Relaxed structures: Pb2SSe

Biaxial strain was applied to Pb2SSe in the (0001) plane. Positive strain is tensile. Indices refer to the conventional cell of the ordered crystal (R-3m). On the cubic axes of the simpler crystal in which S and Se aren't told apart, (0001) is of the type {111}. The atoms and the rest of the lattice relaxed, so that the only stress is the imposed one.

Pb2SSe (R-3m), relaxed in PW91 (Quantum ESPRESSO):
{"group": "R-3m", "cell": {"a": 4.313, "c": 21.131}, "sites": [["Pb", "6c", 0, 0, 0.2468], ["S", "3b", 0, 0, 0.5], ["Se", "3a", 0, 0, 0]]}

Pb2SSe (R-3m), relaxed in PBE (SIESTA):
{"group": "R-3m", "cell": {"a": 4.348, "c": 21.297}, "sites": [["Pb", "6c", 0, 0, 0.2467], ["S", "3b", 0, 0, 0.5], ["Se", "3a", 0, 0, 0]]}

Pb2SSe (R-3m), +0.5% biaxial strain in the (0001) plane, relaxed in PBEsol (VASP):
{"group": "R-3m", "cell": {"a": 4.265, "c": 20.672}, "sites": [["Pb", "6c", 0, 0, 0.2467], ["S", "3b", 0, 0, 0.5], ["Se", "3a", 0, 0, 0]]}

Pb2SSe (R-3m), +0.5% biaxial strain in the (0001) plane, relaxed in PW91 (Quantum ESPRESSO):
{"group": "R-3m", "cell": {"a": 4.334, "c": 21.025}, "sites": [["Pb", "6c", 0, 0, 0.2468], ["S", "3b", 0, 0, 0.5], ["Se", "3a", 0, 0, 0]]}

Pb2SSe (R-3m), +0.5% biaxial strain in the (0001) plane, relaxed in r2SCAN (VASP):
{"group": "R-3m", "cell": {"a": 4.318, "c": 20.933}, "sites": [["Pb", "6c", 0, 0, 0.2469], ["S", "3b", 0, 0, 0.5], ["Se", "3a", 0, 0, 0]]}

Pb2SSe (R-3m), +0.5% biaxial strain in the (0001) plane, relaxed in PBE (SIESTA):
{"group": "R-3m", "cell": {"a": 4.37, "c": 21.192}, "sites": [["Pb", "6c", 0, 0, 0.2467], ["S", "3b", 0, 0, 0.5], ["Se", "3a", 0, 0, 0]]}

Pb2SSe (R-3m), +1% biaxial strain in the (0001) plane, relaxed in PBEsol (VASP):
{"group": "R-3m", "cell": {"a": 4.287, "c": 20.56}, "sites": [["Pb", "6c", 0, 0, 0.2467], ["S", "3b", 0, 0, 0.5], ["Se", "3a", 0, 0, 0]]}

Pb2SSe (R-3m), +1% biaxial strain in the (0001) plane, relaxed in PW91 (Quantum ESPRESSO):
{"group": "R-3m", "cell": {"a": 4.356, "c": 20.918}, "sites": [["Pb", "6c", 0, 0, 0.2468], ["S", "3b", 0, 0, 0.5], ["Se", "3a", 0, 0, 0]]}

Pb2SSe (R-3m), +1% biaxial strain in the (0001) plane, relaxed in r2SCAN (VASP):
{"group": "R-3m", "cell": {"a": 4.34, "c": 20.825}, "sites": [["Pb", "6c", 0, 0, 0.2468], ["S", "3b", 0, 0, 0.5], ["Se", "3a", 0, 0, 0]]}

Pb2SSe (R-3m), +1% biaxial strain in the (0001) plane, relaxed in PBE (SIESTA):
{"group": "R-3m", "cell": {"a": 4.392, "c": 21.086}, "sites": [["Pb", "6c", 0, 0, 0.2466], ["S", "3b", 0, 0, 0.5], ["Se", "3a", 0, 0, 0]]}

Pb2SSe (R-3m), +1.5% biaxial strain in the (0001) plane, relaxed in PBEsol (VASP):
{"group": "R-3m", "cell": {"a": 4.308, "c": 20.445}, "sites": [["Pb", "6c", 0, 0, 0.2466], ["S", "3b", 0, 0, 0.5], ["Se", "3a", 0, 0, 0]]}

Pb2SSe (R-3m), +1.5% biaxial strain in the (0001) plane, relaxed in PW91 (Quantum ESPRESSO):
{"group": "R-3m", "cell": {"a": 4.378, "c": 20.81}, "sites": [["Pb", "6c", 0, 0, 0.2468], ["S", "3b", 0, 0, 0.5], ["Se", "3a", 0, 0, 0]]}

Pb2SSe (R-3m), +1.5% biaxial strain in the (0001) plane, relaxed in r2SCAN (VASP):
{"group": "R-3m", "cell": {"a": 4.361, "c": 20.715}, "sites": [["Pb", "6c", 0, 0, 0.2468], ["S", "3b", 0, 0, 0.5], ["Se", "3a", 0, 0, 0]]}

Pb2SSe (R-3m), +1.5% biaxial strain in the (0001) plane, relaxed in PBE (SIESTA):
{"group": "R-3m", "cell": {"a": 4.413, "c": 20.98}, "sites": [["Pb", "6c", 0, 0, 0.2466], ["S", "3b", 0, 0, 0.5], ["Se", "3a", 0, 0, 0]]}

Pb2SSe (R-3m), +1.5% biaxial strain in the (0001) plane, other dimensions held, relaxed in PBEsol (VASP):
{"group": "R-3m", "cell": {"a": 4.308, "c": 20.786}, "sites": [["Pb", "6c", 0, 0, 0.2467], ["S", "3b", 0, 0, 0.5], ["Se", "3a", 0, 0, 0]]}

Pb2SSe (R-3m), +1.5% biaxial strain in the (0001) plane, other dimensions held, relaxed in PW91 (Quantum ESPRESSO):
{"group": "R-3m", "cell": {"a": 4.378, "c": 21.132}, "sites": [["Pb", "6c", 0, 0, 0.2468], ["S", "3b", 0, 0, 0.5], ["Se", "3a", 0, 0, 0]]}

Pb2SSe (R-3m), +1.5% biaxial strain in the (0001) plane, other dimensions held, relaxed in r2SCAN (VASP):
{"group": "R-3m", "cell": {"a": 4.361, "c": 21.043}, "sites": [["Pb", "6c", 0, 0, 0.2469], ["S", "3b", 0, 0, 0.5], ["Se", "3a", 0, 0, 0]]}

Pb2SSe (R-3m), +1.5% biaxial strain in the (0001) plane, other dimensions held, relaxed in PBE (SIESTA):
{"group": "R-3m", "cell": {"a": 4.413, "c": 21.3}, "sites": [["Pb", "6c", 0, 0, 0.2466], ["S", "3b", 0, 0, 0.5], ["Se", "3a", 0, 0, 0]]}
